Relaxed structures: TiPt2Se6

Superlattices of TiPt2Se6 and TiPt2S6 were built with (0001) interfaces. Each has n planes of Se and then n of S, and n was varied. Each stands free: its atoms and lattice relaxed, so the two kinds of layer share one in-plane lattice. The two pure crystals are given unstrained, in the same structure.

TiPt2Se6 (R-3), unstable to distortion according to a learned potential, relaxed in rev-vdW-DF2 (VASP):
{"group": "R-3", "cell": {"a": 6.321, "c": 16.997}, "sites": [["Pt", "6c", 0, 0, 0.1657], ["Se", "18f", 0.0024, 0.6636, 0.4152], ["Ti", "3b", 0, 0, 0.5]]}

TiPt2Se6 (R-3), unstable to distortion according to a learned potential, relaxed in r2SCAN+D3(BJ) (VASP):
{"group": "R-3", "cell": {"a": 6.277, "c": 17.438}, "sites": [["Pt", "6c", 0, 0, 0.1659], ["Se", "18f", 0.002, 0.6618, 0.4181], ["Ti", "3b", 0, 0, 0.5]]}

TiPt2Se3S3 (R3), 1 + 1 superlattice, unstable to distortion according to a learned potential, relaxed in rev-vdW-DF2 (VASP):
{"group": "R3", "cell": {"a": 6.176, "c": 16.804}, "sites": [["Pt", "3a", 0, 0, 0.1663], ["Pt", "3a", 0, 0, 0.8344], ["S", "9b", 0.0094, 0.3354, 0.9136], ["Se", "9b", 0, 0.6652, 0.0816], ["Ti", "3a", 0, 0, 0.5135]]}

TiPt2Se3S3 (R3), 1 + 1 superlattice, unstable to distortion according to a learned potential, relaxed in r2SCAN+D3(BJ) (VASP):
{"group": "R3", "cell": {"a": 6.144, "c": 17.078}, "sites": [["Pt", "3a", 0, 0, 0.1656], ["Pt", "3a", 0, 0, 0.8335], ["S", "9b", 0.0018, 0.3434, 0.4215], ["Se", "9b", 0.0019, 0.6672, 0.9162], ["Ti", "3a", 0, 0, 0.4878]]}

TiPt2Se3S3 (R-3), 2 + 2 superlattice, relaxed in rev-vdW-DF2 (VASP):
{"group": "R-3", "cell": {"a": 6.187, "c": 33.489}, "sites": [["Pt", "6c", 0, 0, 0.0844], ["Pt", "6c", 0, 0, 0.4185], ["S", "18f", 0.0018, 0.3429, 0.7916], ["Se", "18f", 0.0002, 0.3356, 0.9577], ["Ti", "6c", 0, 0, 0.241]]}

TiPt2Se3S3 (R-3), 2 + 2 superlattice, relaxed in r2SCAN+D3(BJ) (VASP):
{"group": "R-3", "cell": {"a": 6.148, "c": 34.18}, "sites": [["Pt", "6c", 0, 0, 0.0855], ["Pt", "6c", 0, 0, 0.4194], ["S", "18f", 0.0016, 0.6584, 0.7914], ["Se", "18f", 0.0005, 0.6689, 0.6224], ["Ti", "6c", 0, 0, 0.2413]]}

TiPt2S6 (R-3), unstable to distortion according to a learned potential, relaxed in rev-vdW-DF2 (VASP):
{"group": "R-3", "cell": {"a": 6.027, "c": 16.37}, "sites": [["Pt", "6c", 0, 0, 0.166], ["S", "18f", 0.0018, 0.3392, 0.4176], ["Ti", "3b", 0, 0, 0.5]]}

TiPt2S6 (R-3), unstable to distortion according to a learned potential, relaxed in r2SCAN+D3(BJ) (VASP):
{"group": "R-3", "cell": {"a": 6.004, "c": 16.638}, "sites": [["Pt", "6c", 0, 0, 0.1661], ["S", "18f", 0.0016, 0.3403, 0.4196], ["Ti", "3b", 0, 0, 0.5]]}
